Relaxed structures from a DFT study of Ce on Si's site in Si (Fd-3m)

They can include metastable forms and reference structures, such as a clean host or a free molecule. Learned potentials proposed many of the starting structures, and made any amorphous part.

A periodic cell (CeSi53), relaxed in r2SCAN:
54
Lattice="8.1665 -8.1665 0 8.1665 0 8.1665 0 -8.1665 8.1665" pbc="T T T"
Ce 9.086 -7.768 1.689
Si 7.196 -5.84 2.015
Si 4.579 -3.239 2.056
Si 2.811 -1.463 2.736
Si 6.085 -7.45 3.346
Si 3.372 -4.768 3.404
Si 8.834 -10.335 3.494
Si 7.48 -8.806 4.704
Si 4.738 -6.124 4.734
Si 10.146 -6.136 4.699
Si 7.466 -3.389 4.733
Si 2.032 -3.499 4.868
Si 4.837 -0.685 4.864
Si 6.099 -10.196 6.059
Si 8.834 -7.489 6.113
Si 3.351 -7.444 6.084
Si 6.104 -4.759 6.09
Si 8.822 -13.01 6.205
Si 11.58 -10.236 6.152
Si 7.445 -11.55 7.442
Si 4.751 -8.785 7.392
Si 7.461 -6.118 7.45
Si 12.895 -6.101 7.44
Si 10.129 -3.415 7.388
Si 10.201 -8.856 7.466
Si 1.913 -6.296 7.541
Si 4.77 -3.423 7.501
Si 7.646 -0.579 7.532
Si 3.259 -10.089 8.654
Si 11.513 -12.99 8.765
Si 5.914 -12.742 8.782
Si 8.813 -10.207 8.819
Si 14.338 -10.169 8.768
Si 6.112 -7.495 8.818
Si 11.553 -7.47 8.816
Si 8.84 -4.771 8.817
Si 10.199 -11.585 10.136
Si 12.935 -8.848 10.136
Si 7.465 -8.849 10.192
Si 4.746 -6.125 10.153
Si 10.192 -6.126 10.189
Si 7.477 -3.4 10.155
Si 8.799 -12.902 11.514
Si 11.547 -10.199 11.499
Si 14.282 -12.937 11.551
Si 6.102 -10.195 11.572
Si 8.824 -7.482 11.555
Si 11.674 -15.655 11.653
Si 12.902 -11.557 12.859
Si 10.201 -8.852 12.885
Si 7.469 -6.125 12.926
Si 11.539 -12.925 14.219
Si 8.794 -10.176 14.247
Si 14.354 -15.646 14.375

A periodic cell (CeSi53, atomic moments summing to 1.3 μB), relaxed in r2SCAN:
54
Lattice="8.1665 -8.1665 0 8.1665 0 8.1665 0 -8.1665 8.1665" pbc="T T T"
Ce 9.061 -7.733 1.688
Si 7.14 -5.787 2.101
Si 4.603 -3.262 2.083
Si 2.8 -1.442 2.64
Si 6.064 -7.461 3.364
Si 3.363 -4.777 3.417
Si 8.846 -10.334 3.484
Si 7.492 -8.816 4.696
Si 10.156 -6.147 4.697
Si 4.736 -6.127 4.753
Si 7.472 -3.385 4.755
Si 2.021 -3.499 4.871
Si 4.835 -0.676 4.87
Si 6.108 -10.193 6.044
Si 8.833 -7.493 6.112
Si 3.342 -7.444 6.09
Si 6.103 -4.757 6.102
Si 8.813 -13.008 6.199
Si 11.578 -10.238 6.152
Si 7.446 -11.543 7.437
Si 4.766 -8.79 7.376
Si 12.886 -6.101 7.436
Si 10.132 -3.425 7.374
Si 10.198 -8.856 7.465
Si 1.92 -6.273 7.53
Si 7.463 -6.121 7.451
Si 4.768 -3.423 7.51
Si 7.619 -0.576 7.531
Si 3.343 -10.17 8.627
Si 11.512 -12.989 8.765
Si 5.929 -12.756 8.771
Si 8.816 -10.209 8.819
Si 14.334 -10.168 8.768
Si 6.111 -7.497 8.818
Si 11.551 -7.474 8.816
Si 8.839 -4.77 8.816
Si 10.199 -11.585 10.139
Si 12.93 -8.853 10.138
Si 7.467 -8.85 10.189
Si 4.748 -6.122 10.155
Si 10.19 -6.128 10.186
Si 7.478 -3.396 10.155
Si 8.806 -12.886 11.536
Si 14.287 -12.936 11.542
Si 11.543 -10.198 11.501
Si 11.682 -15.659 11.647
Si 6.112 -10.186 11.587
Si 8.824 -7.484 11.555
Si 12.904 -11.558 12.854
Si 10.198 -8.852 12.887
Si 7.466 -6.125 12.92
Si 11.535 -12.931 14.207
Si 8.791 -10.163 14.258
Si 14.347 -15.638 14.368

A periodic cell (CeSi53, charge +2), relaxed in r2SCAN:
54
Lattice="8.1665 -8.1665 0 8.1665 0 8.1665 0 -8.1665 8.1665" pbc="T T T"
Ce 8.712 -7.35 1.792
Si 2.456 -1.098 2.088
Si 4.934 -3.576 2.191
Si 6.762 -5.4 2.467
Si 8.877 -10.266 3.364
Si 5.963 -7.437 3.446
Si 3.364 -4.828 3.451
Si 10.149 -6.168 4.646
Si 7.524 -8.791 4.658
Si 2.056 -3.418 4.786
Si 4.785 -0.695 4.779
Si 4.653 -6.142 4.912
Si 7.495 -3.295 4.91
Si 6.146 -10.195 5.987
Si 8.859 -12.996 6.098
Si 11.58 -10.212 6.119
Si 8.842 -7.48 6.094
Si 3.321 -7.556 6.22
Si 6.107 -4.75 6.153
Si 7.554 -11.498 7.348
Si 12.866 -6.187 7.343
Si 4.831 -8.889 7.44
Si 10.21 -8.842 7.438
Si 10.248 -3.479 7.434
Si 7.487 -6.128 7.458
Si 4.757 -3.388 7.501
Si 7.644 -0.503 7.547
Si 1.863 -6.278 7.552
Si 6.133 -12.931 8.525
Si 3.659 -10.471 8.738
Si 11.509 -12.982 8.761
Si 8.844 -10.187 8.808
Si 14.35 -10.141 8.765
Si 6.143 -7.507 8.818
Si 11.555 -7.475 8.808
Si 8.865 -4.783 8.819
Si 10.207 -11.564 10.129
Si 12.928 -8.84 10.132
Si 4.761 -6.122 10.122
Si 7.489 -3.395 10.126
Si 7.503 -8.843 10.185
Si 10.204 -6.141 10.186
Si 11.63 -15.684 11.52
Si 14.297 -12.933 11.488
Si 11.569 -10.206 11.518
Si 8.798 -12.766 11.609
Si 6.189 -10.175 11.611
Si 8.857 -7.498 11.56
Si 12.939 -11.577 12.828
Si 10.225 -8.865 12.902
Si 7.477 -6.115 12.862
Si 11.554 -12.955 14.145
Si 14.357 -15.666 14.26
Si 8.915 -10.134 14.384

A periodic cell (CeSi53, charge -2, atomic moments summing to 1.2 μB), relaxed in r2SCAN:
54
Lattice="8.1665 -8.1665 0 8.1665 0 8.1665 0 -8.1665 8.1665" pbc="T T T"
Ce 8.311 -7.067 1.562
Si 2.191 -0.798 1.922
Si 4.848 -3.494 2.014
Si 6.632 -5.25 2.927
Si 8.912 -10.207 3.324
Si 3.395 -4.754 3.4
Si 6.027 -7.503 3.54
Si 7.538 -8.863 4.702
Si 10.246 -6.187 4.701
Si 2.026 -3.403 4.734
Si 4.791 -0.66 4.728
Si 4.685 -6.096 4.838
Si 7.465 -3.369 4.801
Si 8.897 -12.968 6.102
Si 6.167 -10.228 6.072
Si 11.591 -10.213 6.09
Si 8.868 -7.5 6.106
Si 3.348 -7.489 6.172
Si 6.103 -4.742 6.164
Si 7.523 -11.596 7.424
Si 4.787 -8.876 7.424
Si 12.959 -6.171 7.412
Si 10.243 -3.431 7.413
Si 10.229 -8.866 7.461
Si 1.902 -6.253 7.522
Si 7.497 -6.132 7.455
Si 4.756 -3.377 7.518
Si 7.625 -0.566 7.471
Si 6.192 -13.021 8.749
Si 11.522 -12.982 8.767
Si 3.51 -10.323 8.782
Si 8.85 -10.229 8.823
Si 14.364 -10.149 8.765
Si 6.135 -7.511 8.811
Si 11.586 -7.481 8.818
Si 8.878 -4.772 8.805
Si 4.761 -6.133 10.142
Si 7.512 -3.383 10.136
Si 10.216 -11.597 10.168
Si 7.49 -8.863 10.184
Si 12.977 -8.83 10.159
Si 10.221 -6.127 10.179
Si 11.596 -15.713 11.496
Si 14.319 -12.941 11.493
Si 11.594 -10.21 11.53
Si 8.861 -7.498 11.55
Si 6.117 -10.217 11.562
Si 8.898 -12.874 11.675
Si 12.959 -11.59 12.869
Si 10.23 -8.867 12.901
Si 7.492 -6.121 12.887
Si 11.596 -12.976 14.232
Si 14.339 -15.697 14.261
Si 8.854 -10.192 14.307

A periodic cell (CeSi53, charge -1, atomic moments summing to 0.9 μB), relaxed in r2SCAN:
54
Lattice="8.1665 -8.1665 0 8.1665 0 8.1665 0 -8.1665 8.1665" pbc="T T T"
Ce 9.201 -7.868 1.651
Si 7.273 -5.895 1.981
Si 4.623 -3.295 2.007
Si 2.869 -1.506 2.85
Si 6.1 -7.43 3.343
Si 3.394 -4.767 3.393
Si 8.814 -10.319 3.505
Si 7.473 -8.799 4.712
Si 4.74 -6.135 4.738
Si 10.138 -6.086 4.725
Si 7.473 -3.372 4.735
Si 2.047 -3.484 4.841
Si 4.789 -0.698 4.805
Si 6.093 -10.182 6.064
Si 8.83 -7.472 6.117
Si 3.355 -7.444 6.101
Si 6.108 -4.755 6.093
Si 8.824 -12.992 6.174
Si 11.57 -10.225 6.152
Si 7.444 -11.55 7.428
Si 4.732 -8.81 7.42
Si 12.895 -6.108 7.417
Si 10.141 -3.402 7.405
Si 10.194 -8.845 7.469
Si 1.908 -6.266 7.521
Si 7.455 -6.116 7.466
Si 4.767 -3.413 7.501
Si 7.624 -0.564 7.503
Si 3.274 -10.135 8.718
Si 11.508 -12.979 8.763
Si 5.952 -12.792 8.768
Si 8.808 -10.207 8.814
Si 14.34 -10.157 8.759
Si 6.093 -7.495 8.83
Si 11.555 -7.464 8.813
Si 8.837 -4.758 8.825
Si 10.188 -11.579 10.144
Si 12.942 -8.835 10.14
Si 7.458 -8.854 10.192
Si 4.718 -6.128 10.171
Si 10.194 -6.121 10.19
Si 7.469 -3.386 10.166
Si 8.778 -12.89 11.521
Si 14.268 -12.931 11.542
Si 11.546 -10.188 11.497
Si 6.086 -10.218 11.552
Si 8.821 -7.483 11.552
Si 11.604 -15.605 11.678
Si 12.896 -11.549 12.867
Si 10.198 -8.846 12.894
Si 7.455 -6.124 12.911
Si 11.529 -12.906 14.237
Si 14.319 -15.666 14.332
Si 8.793 -10.176 14.259

A periodic cell (CeSi53, charge -1, atomic moments summing to 1.7 μB), relaxed in r2SCAN:
54
Lattice="8.1665 -8.1665 0 8.1665 0 8.1665 0 -8.1665 8.1665" pbc="T T T"
Ce 9.096 -7.867 1.711
Si 7.181 -5.839 2.052
Si 4.59 -3.261 2.067
Si 2.845 -1.442 2.724
Si 6.081 -7.46 3.364
Si 3.377 -4.782 3.417
Si 8.842 -10.334 3.489
Si 7.498 -8.818 4.711
Si 10.163 -6.113 4.714
Si 7.468 -3.396 4.736
Si 4.738 -6.142 4.761
Si 4.825 -0.665 4.848
Si 2.014 -3.512 4.866
Si 6.105 -10.182 6.056
Si 11.572 -10.233 6.13
Si 3.338 -7.45 6.11
Si 8.832 -7.475 6.105
Si 6.102 -4.757 6.102
Si 8.819 -13.019 6.212
Si 7.442 -11.547 7.438
Si 4.75 -8.806 7.398
Si 10.198 -8.849 7.447
Si 12.889 -6.092 7.429
Si 10.146 -3.406 7.384
Si 7.463 -6.111 7.459
Si 4.759 -3.419 7.502
Si 7.616 -0.567 7.512
Si 1.901 -6.295 7.563
Si 3.276 -10.12 8.664
Si 11.511 -12.992 8.761
Si 5.934 -12.764 8.781
Si 8.815 -10.2 8.808
Si 14.337 -10.166 8.751
Si 6.105 -7.497 8.814
Si 11.555 -7.472 8.807
Si 8.843 -4.76 8.809
Si 10.197 -11.583 10.131
Si 12.939 -8.849 10.134
Si 7.487 -3.395 10.148
Si 7.464 -8.846 10.182
Si 4.742 -6.123 10.166
Si 10.195 -6.12 10.18
Si 8.805 -12.899 11.519
Si 14.286 -12.927 11.535
Si 11.548 -10.197 11.494
Si 8.827 -7.479 11.547
Si 6.103 -10.186 11.574
Si 11.654 -15.623 11.668
Si 12.91 -11.553 12.859
Si 10.201 -8.85 12.885
Si 7.466 -6.115 12.914
Si 11.531 -12.909 14.221
Si 8.788 -10.171 14.247
Si 14.337 -15.636 14.349

A periodic cell (CeSi53, charge +1, atomic moments summing to 0.9 μB), relaxed in r2SCAN:
54
Lattice="8.1665 -8.1665 0 8.1665 0 8.1665 0 -8.1665 8.1665" pbc="T T T"
Ce 8.985 -7.637 1.795
Si 4.604 -3.257 2.133
Si 7.068 -5.722 2.164
Si 2.706 -1.361 2.444
Si 6.052 -7.482 3.387
Si 3.338 -4.784 3.437
Si 8.878 -10.364 3.46
Si 7.526 -8.824 4.685
Si 10.167 -6.188 4.682
Si 4.734 -6.117 4.776
Si 7.459 -3.387 4.778
Si 2.015 -3.506 4.9
Si 4.854 -0.67 4.905
Si 6.13 -10.205 6.016
Si 3.33 -7.462 6.105
Si 8.842 -7.5 6.111
Si 6.103 -4.76 6.124
Si 8.8 -13.018 6.218
Si 11.577 -10.234 6.16
Si 7.458 -11.524 7.447
Si 4.81 -8.79 7.354
Si 7.475 -6.13 7.446
Si 10.138 -3.463 7.357
Si 10.2 -8.856 7.469
Si 12.866 -6.105 7.452
Si 4.762 -3.419 7.516
Si 1.92 -6.273 7.559
Si 7.618 -0.584 7.558
Si 3.415 -10.233 8.56
Si 11.521 -12.993 8.781
Si 5.93 -12.747 8.76
Si 8.822 -10.199 8.829
Si 14.334 -10.179 8.786
Si 6.126 -7.498 8.811
Si 11.541 -7.476 8.829
Si 8.84 -4.779 8.812
Si 10.205 -11.578 10.139
Si 12.922 -8.857 10.14
Si 4.763 -6.138 10.15
Si 7.475 -8.838 10.188
Si 10.183 -6.126 10.188
Si 7.48 -3.418 10.155
Si 14.289 -12.949 11.542
Si 11.55 -10.207 11.511
Si 11.712 -15.706 11.625
Si 8.827 -12.876 11.554
Si 6.13 -10.155 11.605
Si 8.826 -7.48 11.558
Si 12.914 -11.57 12.846
Si 10.198 -8.852 12.88
Si 7.47 -6.127 12.924
Si 11.546 -12.953 14.179
Si 8.808 -10.154 14.271
Si 14.361 -15.618 14.392

A periodic cell (CeSi53, charge +1, atomic moments summing to 0.9 μB), relaxed in r2SCAN:
54
Lattice="8.1665 -8.1665 0 8.1665 0 8.1665 0 -8.1665 8.1665" pbc="T T T"
Ce 8.756 -7.419 1.766
Si 4.837 -3.507 2.054
Si 2.476 -1.15 2.22
Si 6.864 -5.539 2.419
Si 8.845 -10.311 3.389
Si 5.973 -7.485 3.432
Si 3.377 -4.809 3.39
Si 7.5 -8.83 4.666
Si 10.155 -6.178 4.661
Si 4.662 -6.141 4.838
Si 2.045 -3.46 4.776
Si 7.465 -3.335 4.843
Si 4.8 -0.714 4.775
Si 6.118 -10.218 6.007
Si 8.845 -13.008 6.095
Si 11.57 -10.234 6.099
Si 8.828 -7.503 6.083
Si 6.092 -4.768 6.12
Si 3.314 -7.528 6.155
Si 7.521 -11.539 7.359
Si 4.79 -8.864 7.407
Si 10.198 -8.866 7.426
Si 12.874 -6.186 7.36
Si 7.468 -6.141 7.438
Si 10.19 -3.469 7.405
Si 1.862 -6.289 7.517
Si 4.745 -3.414 7.482
Si 7.625 -0.534 7.522
Si 6.09 -12.92 8.598
Si 11.491 -12.999 8.736
Si 3.53 -10.374 8.694
Si 14.331 -10.161 8.738
Si 8.826 -10.213 8.794
Si 6.122 -7.518 8.801
Si 11.546 -7.496 8.793
Si 8.844 -4.796 8.804
Si 10.192 -11.589 10.119
Si 12.915 -8.866 10.121
Si 4.739 -6.139 10.109
Si 7.467 -3.41 10.113
Si 7.481 -8.862 10.166
Si 10.196 -6.151 10.165
Si 14.276 -12.95 11.482
Si 11.548 -10.225 11.503
Si 8.835 -7.504 11.533
Si 11.642 -15.691 11.551
Si 8.808 -12.813 11.601
Si 6.143 -10.215 11.555
Si 12.917 -11.593 12.828
Si 10.199 -8.873 12.877
Si 7.46 -6.133 12.859
Si 11.542 -12.963 14.17
Si 14.341 -15.683 14.267
Si 8.855 -10.156 14.324

A periodic cell (CeSi53, atomic moments summing to 1.3 μB), relaxed in r2SCAN:
54
Lattice="8.1665 -8.1665 0 8.1665 0 8.1665 0 -8.1665 8.1665" pbc="T T T"
Ce 8.829 -7.472 1.761
Si 4.774 -3.419 1.991
Si 2.606 -1.233 2.425
Si 6.903 -5.533 2.459
Si 8.838 -10.297 3.422
Si 6.03 -7.494 3.429
Si 3.404 -4.765 3.374
Si 7.507 -8.827 4.709
Si 10.191 -6.146 4.709
Si 4.705 -6.121 4.789
Si 2.049 -3.454 4.781
Si 7.483 -3.343 4.786
Si 4.821 -0.681 4.777
Si 6.125 -10.208 6.046
Si 8.878 -12.995 6.128
Si 11.587 -10.219 6.099
Si 3.333 -7.459 6.138
Si 8.848 -7.485 6.111
Si 6.11 -4.746 6.102
Si 7.521 -11.552 7.385
Si 10.221 -8.859 7.446
Si 4.779 -8.818 7.391
Si 12.916 -6.162 7.379
Si 7.473 -6.113 7.446
Si 10.178 -3.421 7.382
Si 1.896 -6.263 7.546
Si 4.766 -3.398 7.479
Si 7.635 -0.533 7.545
Si 11.522 -12.976 8.743
Si 6.088 -12.9 8.657
Si 3.451 -10.265 8.669
Si 14.344 -10.156 8.743
Si 8.836 -10.207 8.806
Si 6.128 -7.5 8.806
Si 11.568 -7.472 8.803
Si 8.861 -4.765 8.802
Si 10.222 -11.573 10.13
Si 12.941 -8.853 10.127
Si 4.76 -6.113 10.127
Si 7.479 -3.393 10.126
Si 7.484 -8.851 10.177
Si 10.21 -6.123 10.174
Si 14.304 -12.938 11.512
Si 6.119 -10.215 11.539
Si 11.562 -10.194 11.514
Si 8.847 -7.487 11.537
Si 11.662 -15.639 11.59
Si 8.863 -12.835 11.598
Si 12.931 -11.568 12.845
Si 10.21 -8.846 12.895
Si 7.487 -6.124 12.892
Si 11.57 -12.933 14.208
Si 14.361 -15.683 14.295
Si 8.821 -10.14 14.301

A periodic cell (CeSi53, charge -1, atomic moments summing to 0.9 μB), relaxed in r2SCAN:
54
Lattice="8.1665 -8.1665 0 8.1665 0 8.1665 0 -8.1665 8.1665" pbc="T T T"
Si 7.297 -5.914 1.989
Si 4.695 -3.298 2.01
Si 2.899 -1.516 2.88
Si 6.106 -7.407 3.347
Si 3.422 -4.741 3.386
Si 8.804 -10.235 3.452
Si 7.473 -8.767 4.708
Si 4.755 -6.115 4.731
Si 10.175 -6.085 4.727
Si 2.077 -3.391 4.772
Si 7.517 -3.365 4.751
Si 4.862 -0.669 4.849
Si 8.869 -12.914 6.116
Si 6.112 -10.154 6.071
Si 8.846 -7.457 6.116
Si 3.379 -7.417 6.084
Si 6.123 -4.735 6.089
Si 11.601 -10.2 6.154
Si 7.474 -11.527 7.415
Si 4.753 -8.774 7.42
Si 1.952 -6.182 7.442
Si 12.933 -6.085 7.427
Si 10.176 -3.368 7.42
Si 10.219 -8.824 7.469
Si 7.479 -6.088 7.462
Si 4.789 -3.393 7.502
Si 7.664 -0.539 7.551
Si 3.349 -10.123 8.746
Si 11.528 -12.953 8.754
Si 6.016 -12.786 8.77
Si 8.83 -10.186 8.812
Si 14.35 -10.136 8.759
Si 6.125 -7.47 8.828
Si 11.58 -7.443 8.813
Si 8.859 -4.731 8.828
Ce 9.346 -15.888 9.752
Si 10.205 -11.565 10.142
Si 12.958 -8.817 10.143
Si 7.483 -8.832 10.195
Si 4.745 -6.107 10.163
Si 10.22 -6.097 10.188
Si 7.477 -3.361 10.158
Si 8.807 -12.887 11.519
Si 14.286 -12.906 11.541
Si 11.561 -10.17 11.493
Si 6.131 -10.2 11.573
Si 8.848 -7.458 11.551
Si 11.678 -15.613 11.691
Si 12.916 -11.523 12.869
Si 10.218 -8.829 12.893
Si 7.488 -6.089 12.907
Si 11.56 -12.888 14.244
Si 8.821 -10.143 14.278
Si 14.386 -15.633 14.361

A periodic cell (CeSi53, charge -1, atomic moments summing to 1 μB), relaxed in r2SCAN:
54
Lattice="8.1665 -8.1665 0 8.1665 0 8.1665 0 -8.1665 8.1665" pbc="T T T"
Ce 8.939 -7.586 1.752
Si 4.698 -3.365 1.929
Si 6.938 -5.576 2.448
Si 2.787 -1.416 2.655
Si 3.418 -4.767 3.34
Si 8.826 -10.309 3.423
Si 6.055 -7.526 3.391
Si 7.496 -8.851 4.709
Si 4.729 -6.139 4.721
Si 10.192 -6.138 4.719
Si 7.489 -3.37 4.728
Si 4.819 -0.705 4.748
Si 2.049 -3.481 4.759
Si 8.883 -13.009 6.127
Si 6.113 -10.222 6.057
Si 11.586 -10.239 6.082
Si 8.843 -7.5 6.101
Si 3.35 -7.443 6.094
Si 6.118 -4.767 6.062
Si 7.503 -11.587 7.385
Si 10.22 -8.877 7.434
Si 4.754 -8.814 7.375
Si 12.93 -6.165 7.376
Si 7.467 -6.124 7.435
Si 10.155 -3.41 7.371
Si 1.913 -6.279 7.53
Si 4.775 -3.421 7.45
Si 7.638 -0.555 7.535
Si 11.533 -12.986 8.721
Si 6.053 -12.89 8.687
Si 3.35 -10.18 8.657
Si 14.342 -10.182 8.719
Si 8.827 -10.226 8.788
Si 6.12 -7.515 8.796
Si 11.57 -7.486 8.785
Si 8.858 -4.777 8.793
Si 10.225 -11.59 10.108
Si 12.945 -8.874 10.104
Si 4.756 -6.125 10.121
Si 7.477 -3.405 10.12
Si 7.474 -8.875 10.17
Si 10.212 -6.137 10.164
Si 14.304 -12.954 11.511
Si 6.095 -10.254 11.507
Si 11.56 -10.207 11.496
Si 8.841 -7.503 11.523
Si 11.651 -15.626 11.599
Si 8.877 -12.865 11.566
Si 12.928 -11.578 12.841
Si 10.207 -8.858 12.883
Si 7.486 -6.144 12.892
Si 11.568 -12.928 14.222
Si 14.352 -15.71 14.294
Si 8.793 -10.162 14.269

A periodic cell (CeSi53, charge -1, atomic moments summing to 1.7 μB), relaxed in r2SCAN:
54
Lattice="8.1665 -8.1665 0 8.1665 0 8.1665 0 -8.1665 8.1665" pbc="T T T"
Ce 9.209 -7.772 1.698
Si 7.229 -5.822 2.029
Si 4.621 -3.229 2.066
Si 2.858 -1.427 2.743
Si 6.121 -7.435 3.344
Si 3.403 -4.757 3.412
Si 8.858 -10.309 3.48
Si 7.524 -8.793 4.691
Si 4.779 -6.112 4.742
Si 10.192 -6.094 4.709
Si 7.505 -3.37 4.744
Si 2.047 -3.478 4.852
Si 4.875 -0.647 4.863
Si 6.135 -10.154 6.054
Si 11.602 -10.207 6.131
Si 8.86 -7.457 6.1
Si 3.377 -7.418 6.09
Si 6.132 -4.733 6.101
Si 8.843 -12.976 6.193
Si 7.47 -11.517 7.435
Si 4.779 -8.776 7.393
Si 10.226 -8.826 7.447
Si 12.916 -6.071 7.433
Si 10.174 -3.378 7.388
Si 1.94 -6.249 7.522
Si 7.49 -6.09 7.453
Si 4.792 -3.392 7.501
Si 7.665 -0.531 7.543
Si 3.303 -10.084 8.663
Si 11.537 -12.963 8.755
Si 5.963 -12.738 8.778
Si 8.845 -10.177 8.809
Si 14.366 -10.137 8.754
Si 6.135 -7.472 8.813
Si 11.58 -7.448 8.809
Si 8.87 -4.738 8.807
Si 10.228 -11.556 10.133
Si 12.965 -8.824 10.132
Si 7.505 -3.375 10.146
Si 7.494 -8.823 10.181
Si 4.763 -6.106 10.159
Si 10.22 -6.098 10.178
Si 8.834 -12.875 11.516
Si 14.308 -12.91 11.532
Si 11.579 -10.171 11.496
Si 8.854 -7.456 11.55
Si 6.141 -10.166 11.58
Si 11.701 -15.605 11.689
Si 12.937 -11.532 12.861
Si 10.23 -8.827 12.884
Si 7.489 -6.093 12.913
Si 11.557 -12.89 14.226
Si 8.817 -10.136 14.259
Si 14.38 -15.614 14.369

A periodic cell (CeSi127, atomic moments summing to 1.4 μB), relaxed in r2SCAN:
128
Lattice="10.8887 -10.8887 0 10.8887 0 10.8887 0 -10.8887 10.8887" pbc="T T T"
Ce 11.882 -10.422 1.676
Si 9.909 -8.55 2.122
Si 7.423 -6.062 2.06
Si 4.712 -3.354 2.059
Si 2.804 -1.443 2.709
Si 8.812 -10.18 3.409
Si 6.119 -7.484 3.418
Si 3.394 -4.77 3.424
Si 11.553 -13.033 3.493
Si 10.218 -11.541 4.759
Si 12.902 -8.855 4.762
Si 7.469 -8.842 4.796
Si 4.76 -6.126 4.777
Si 10.201 -6.105 4.8
Si 7.488 -3.398 4.779
Si 2.045 -3.468 4.851
Si 4.838 -0.691 4.865
Si 8.842 -12.923 6.111
Si 6.109 -10.202 6.14
Si 3.391 -7.48 6.14
Si 8.841 -7.481 6.144
Si 6.122 -4.762 6.137
Si 11.558 -15.692 6.195
Si 14.298 -12.941 6.167
Si 11.567 -10.208 6.154
Si 10.2 -14.275 7.488
Si 7.488 -11.56 7.479
Si 12.932 -11.572 7.508
Si 4.754 -8.841 7.488
Si 10.199 -8.84 7.503
Si 15.636 -8.838 7.489
Si 2.034 -6.153 7.536
Si 7.48 -6.119 7.504
Si 12.919 -6.127 7.48
Si 4.772 -3.411 7.519
Si 10.201 -3.387 7.495
Si 7.526 -0.671 7.55
Si 8.827 -15.624 8.845
Si 6.126 -12.924 8.839
Si 3.378 -10.168 8.848
Si 11.569 -18.401 8.887
Si 14.291 -15.663 8.874
Si 11.561 -12.928 8.863
Si 17.024 -12.931 8.874
Si 8.841 -10.21 8.86
Si 14.288 -10.201 8.863
Si 6.113 -7.484 8.858
Si 11.569 -7.483 8.861
Si 8.843 -4.752 8.859
Si 10.205 -16.98 10.185
Si 7.467 -14.279 10.22
Si 12.928 -14.289 10.218
Si 10.202 -11.567 10.223
Si 15.652 -11.565 10.217
Si 4.778 -11.522 10.165
Si 1.966 -8.923 10.239
Si 7.48 -8.842 10.213
Si 12.927 -8.843 10.223
Si 18.346 -8.845 10.187
Si 4.764 -6.13 10.236
Si 10.202 -6.12 10.213
Si 15.639 -6.109 10.22
Si 7.491 -3.402 10.238
Si 12.883 -3.417 10.166
Si 10.311 -0.599 10.284
Si 3.41 -12.937 11.439
Si 14.253 -18.403 11.528
Si 8.711 -18.236 11.491
Si 19.765 -12.896 11.532
Si 17.013 -15.652 11.584
Si 6.082 -15.614 11.584
Si 11.558 -15.644 11.578
Si 8.837 -12.928 11.583
Si 14.286 -12.922 11.579
Si 6.127 -10.211 11.581
Si 11.563 -10.204 11.585
Si 17.008 -10.197 11.579
Si 8.844 -7.485 11.579
Si 14.288 -7.479 11.583
Si 11.569 -4.768 11.581
Si 12.929 -17.018 12.915
Si 10.202 -14.284 12.942
Si 15.649 -14.286 12.933
Si 7.485 -11.567 12.947
Si 12.926 -11.564 12.942
Si 18.382 -11.569 12.914
Si 4.758 -8.837 12.914
Si 10.201 -8.843 12.943
Si 15.647 -8.842 12.942
Si 7.483 -6.127 12.94
Si 12.925 -6.127 12.945
Si 10.192 -3.402 12.915
Si 17.008 -18.379 14.307
Si 11.538 -18.337 14.299
Si 19.736 -15.653 14.307
Si 8.844 -15.646 14.307
Si 14.279 -15.65 14.289
Si 6.128 -12.926 14.314
Si 11.562 -12.923 14.305
Si 17.012 -12.918 14.289
Si 8.842 -10.203 14.309
Si 14.285 -10.201 14.305
Si 11.562 -7.484 14.309
Si 14.406 -21.087 14.403
Si 15.646 -17.004 15.647
Si 18.365 -14.286 15.646
Si 12.924 -14.288 15.656
Si 10.204 -11.561 15.667
Si 15.65 -11.564 15.656
Si 7.481 -8.848 15.673
Si 12.922 -8.844 15.667
Si 10.205 -6.125 15.674
Si 14.282 -18.368 17.001
Si 19.729 -18.373 17.032
Si 11.561 -15.633 17.032
Si 17.005 -15.645 17.018
Si 8.841 -12.917 17.031
Si 14.281 -12.921 17.017
Si 11.563 -10.203 17.034
Si 17.06 -21.087 17.097
Si 18.363 -17.003 18.378
Si 15.642 -14.283 18.373
Si 12.926 -11.567 18.389
Si 10.2 -8.843 18.395
Si 16.986 -18.357 19.735
Si 14.283 -15.656 19.729
Si 11.527 -12.899 19.749
Si 19.782 -21.104 19.798
